Relaxed structures: Ti3In

Films of Ti3In with (111) faces were cut to different thicknesses. Each has the bulk's composition, and bare surfaces. The in-plane lattice was held at the bulk's, and all atoms relaxed.

The (111) surface of Ti3In (Pm-3m), 4.7 Å film, relaxed in r2SCAN:
8
Lattice="5.8743 0 0 -2.9372 5.0873 0 0 0 15.3729" pbc="T T F"
In 2.937 1.696 6.151
Ti 0 1.814 6.723
Ti -1.366 4.18 6.723
Ti 1.366 4.18 6.723
Ti 1.571 0.907 8.65
Ti 4.303 0.907 8.65
Ti 2.937 3.273 8.65
In 0 3.392 9.222

The (111) surface of Ti3In (Pm-3m), 4.7 Å film, relaxed in PBEsol:
8
Lattice="5.8126 0 0 -2.9063 5.0339 0 0 0 15.3729" pbc="T T F"
In 2.906 1.678 6.194
Ti 0 1.766 6.72
Ti -1.377 4.151 6.72
Ti 1.377 4.151 6.72
Ti 1.53 0.883 8.653
Ti 4.283 0.883 8.653
Ti 2.906 3.268 8.653
In 0 3.356 9.179

The (111) surface of Ti3In (Pm-3m), 4.7 Å film, relaxed in r2SCAN+SOC:
8
Lattice="5.8738 0 0 -2.9369 5.0869 0 0 0 15.3729" pbc="T T F"
In 2.937 1.696 6.158
Ti 0 1.813 6.72
Ti -1.367 4.18 6.72
Ti 1.367 4.18 6.72
Ti 1.57 0.906 8.653
Ti 4.304 0.906 8.653
Ti 2.937 3.274 8.653
In 0 3.391 9.215

The (111) surface of Ti3In (Pm-3m), 7.1 Å film, relaxed in r2SCAN:
12
Lattice="5.8743 0 0 -2.9372 5.0873 0 0 0 17.7457" pbc="T T F"
In 2.937 1.696 6.3
Ti 0 1.659 6.566
Ti -1.501 4.258 6.566
Ti 1.501 4.258 6.566
Ti 1.469 0.848 8.873
Ti 4.406 0.848 8.873
In 0 3.392 8.873
Ti 2.937 3.392 8.873
Ti 2.937 0.037 11.18
Ti 1.501 2.525 11.18
Ti 4.374 2.525 11.18
In 0 0 11.446

The (111) surface of Ti3In (Pm-3m), 7.1 Å film, relaxed in PBEsol:
12
Lattice="5.8126 0 0 -2.9063 5.0339 0 0 0 17.7457" pbc="T T F"
In 2.906 1.678 6.307
Ti 0 1.65 6.602
Ti -1.478 4.209 6.602
Ti 1.478 4.209 6.602
Ti 1.453 0.839 8.873
Ti 4.359 0.839 8.873
In 0 3.356 8.873
Ti 2.906 3.356 8.873
Ti 2.906 0.028 11.143
Ti 1.478 2.503 11.143
Ti 4.335 2.503 11.143
In 0 0 11.439

The (111) surface of Ti3In (Pm-3m), 7.1 Å film, relaxed in r2SCAN+SOC:
12
Lattice="5.8738 0 0 -2.9369 5.0869 0 0 0 17.7457" pbc="T T F"
In 2.937 1.696 6.3
Ti 0 1.66 6.566
Ti -1.499 4.257 6.566
Ti 1.499 4.257 6.566
Ti 1.468 0.848 8.873
Ti 4.405 0.848 8.873
In 0 3.391 8.873
Ti 2.937 3.391 8.873
Ti 2.937 0.035 11.18
Ti 1.499 2.526 11.18
Ti 4.375 2.526 11.18
In 0 0 11.445

The (111) surface of Ti3In (Pm-3m), 9.5 Å film, relaxed in r2SCAN:
16
Lattice="5.8743 0 0 -2.9372 5.0873 0 0 0 20.1186" pbc="T T F"
In 2.937 1.696 6.278
Ti 0 1.682 6.579
Ti -1.481 4.247 6.579
Ti 1.481 4.247 6.579
Ti 1.46 0.843 8.798
Ti 4.415 0.843 8.798
Ti 2.937 3.402 8.798
In 0 3.392 8.903
In 0 0 11.216
Ti -1.46 2.549 11.321
Ti 1.46 2.549 11.321
Ti 0 5.077 11.321
Ti 0 1.71 13.539
Ti -1.456 4.232 13.539
Ti 1.456 4.232 13.539
In 2.937 1.696 13.841

The (111) surface of Ti3In (Pm-3m), 9.5 Å film, relaxed in PBEsol:
16
Lattice="5.8126 0 0 -2.9063 5.0339 0 0 0 20.1186" pbc="T T F"
In 2.906 1.678 6.273
Ti 0 1.69 6.632
Ti -1.443 4.189 6.632
Ti 1.443 4.189 6.632
Ti 1.462 0.844 8.801
Ti 4.351 0.844 8.801
Ti 2.906 3.346 8.801
In 0 3.356 8.944
In 0 0 11.174
Ti 2.906 0.01 11.318
Ti 1.462 2.512 11.318
Ti 4.351 2.512 11.318
Ti 0 1.666 13.487
Ti -1.463 4.201 13.487
Ti 1.463 4.201 13.487
In 2.906 1.678 13.845

The (111) surface of Ti3In (Pm-3m), 9.5 Å film, relaxed in r2SCAN+SOC:
16
Lattice="5.8738 0 0 -2.9369 5.0869 0 0 0 20.1186" pbc="T T F"
In 2.937 1.696 6.276
Ti 0 1.683 6.58
Ti -1.479 4.245 6.58
Ti 1.479 4.245 6.58
Ti 1.461 0.844 8.798
Ti 4.413 0.844 8.798
Ti 2.937 3.4 8.798
In 0 3.391 8.904
In 0 0 11.214
Ti -1.461 2.548 11.321
Ti 1.461 2.548 11.321
Ti 0 5.079 11.321
Ti 0 1.708 13.539
Ti -1.458 4.233 13.539
Ti 1.458 4.233 13.539
In 2.937 1.696 13.843

The (111) surface of Ti3In (Pm-3m), 11.9 Å film, relaxed in r2SCAN:
20
Lattice="5.8743 0 0 -2.9372 5.0873 0 0 0 22.4914" pbc="T T F"
In 2.937 1.696 6.263
Ti 0 1.677 6.551
Ti -1.485 4.249 6.551
Ti 1.485 4.249 6.551
Ti 1.456 0.841 8.817
Ti 4.418 0.841 8.817
Ti 2.937 3.406 8.817
In 0 3.392 8.854
In 0 0 11.246
Ti 2.937 0 11.246
Ti -1.469 2.544 11.246
Ti 1.469 2.544 11.246
In 2.937 1.696 13.637
Ti 0 1.681 13.674
Ti -1.481 4.247 13.674
Ti 1.481 4.247 13.674
Ti 1.452 0.838 15.941
Ti 4.422 0.838 15.941
Ti 2.937 3.411 15.941
In 0 3.392 16.228

The (111) surface of Ti3In (Pm-3m), 11.9 Å film, relaxed in PBEsol:
20
Lattice="5.8126 0 0 -2.9063 5.0339 0 0 0 22.4914" pbc="T T F"
In 2.906 1.678 6.292
Ti 0 1.675 6.611
Ti -1.456 4.196 6.611
Ti 1.456 4.196 6.611
Ti 1.444 0.834 8.84
Ti 4.368 0.834 8.84
Ti 2.906 3.366 8.84
In 0 3.356 8.893
In 0 0 11.246
Ti 2.906 0 11.246
Ti -1.453 2.517 11.246
Ti 1.453 2.517 11.246
In 2.906 1.678 13.598
Ti 0 1.668 13.652
Ti -1.462 4.2 13.652
Ti 1.462 4.2 13.652
Ti 1.451 0.837 15.881
Ti 4.362 0.837 15.881
Ti 2.906 3.359 15.881
In 0 3.356 16.2

The (111) surface of Ti3In (Pm-3m), 11.9 Å film, relaxed in r2SCAN+SOC:
20
Lattice="5.8738 0 0 -2.9369 5.0869 0 0 0 22.4914" pbc="T T F"
In 2.937 1.696 6.264
Ti 0 1.678 6.55
Ti -1.484 4.248 6.55
Ti 1.484 4.248 6.55
Ti 1.456 0.841 8.817
Ti 4.418 0.841 8.817
Ti 2.937 3.405 8.817
In 0 3.391 8.855
In 0 0 11.246
Ti 2.937 0 11.246
Ti -1.468 2.543 11.246
Ti 1.468 2.543 11.246
In 2.937 1.696 13.637
Ti 0 1.682 13.674
Ti -1.481 4.246 13.674
Ti 1.481 4.246 13.674
Ti 1.453 0.839 15.941
Ti 4.421 0.839 15.941
Ti 2.937 3.409 15.941
In 0 3.391 16.228
